Orthorhombic PbAg2SnS4 from first principles

This crystal was built from CaAg2SnS4 (I222) by replacing Ca by Pb, then relaxing it anew from a structure of space group Imma.

VASP relaxed the cell in r2SCAN, with PBE PAW potentials (S, Ag, Sn_d, Pb_d), a 450 eV cutoff, Gaussian smearing of 0.1 eV. A copy was also relaxed with PBEsol (VASP) and the machine-learned potential PET-MAD-S 1.6.

Computing times, on virtual CPUs of a shared Intel Xeon server
Method | k-points | One run
r2SCAN (VASP) | 6×6×6 | not given
r2SCAN (GPAW) | 6×6×6 | 13 min on 8 CPUs
PBEsol (VASP) | 6×6×6 | not given
HSE06 (VASP) | 3×3×3 | not given
PET-MAD-S 1.6 | n/a | under 1 s on 1 CPU
One run is the wall time to compute the 16-atom cell from scratch, at fixed geometry with those k-points, plus any analysis of its bands, orbitals and charges, which differs between methods.

The formation energy's elemental references include the S8 molecule. The density of states is a broadened average over interpolated bands, and can be 20% or more from the value at the Fermi level itself.

The crystal is orthorhombic (Imma). Its primitive cell in fractional coordinates:
a, b, c = 7.82, 7.82, 7.82 Å; α, β, γ = 120.84°, 119.3°, 89.88°
S 0.265 0.7575 0.5075
S 0.735 0.2425 0.4925
S 0.7499 0.7575 0.9925
S 0.2501 0.2425 0.0075
S 0.7428 0.2271 0.9843
S 0.2572 0.7729 0.0157
S 0.7428 0.7585 0.5157
S 0.2572 0.2415 0.4843
Pb 0 0.5 0.5
Pb 0.5 0.5 0
Ag 0.5 0 0.5
Ag 0 0 0
Ag 0 0.5 0
Ag 0 0 0.5
Sn 0.5 0 0
Sn 0.5 0.5 0.5

Method | Formation energy (eV/atom) | Volume per atom (Å³) | Bulk modulus (GPa) | Density of states within 0.4 eV of E_F (states/eV per atom)
r2SCAN | −0.343 | 21.11 | n/a | 0.26
PBEsol | −0.291 | 20.23 | n/a | 0.28
PET-MAD-S 1.6 | −0.348 | 21.53 | 49 | n/a

It has no band gap in r2SCAN.

At 0 K, PET-MAD-S 1.6 finds a vibration that is very soft or unstable. In r2SCAN another structure, of space group I222, lies 50 meV/atom lower.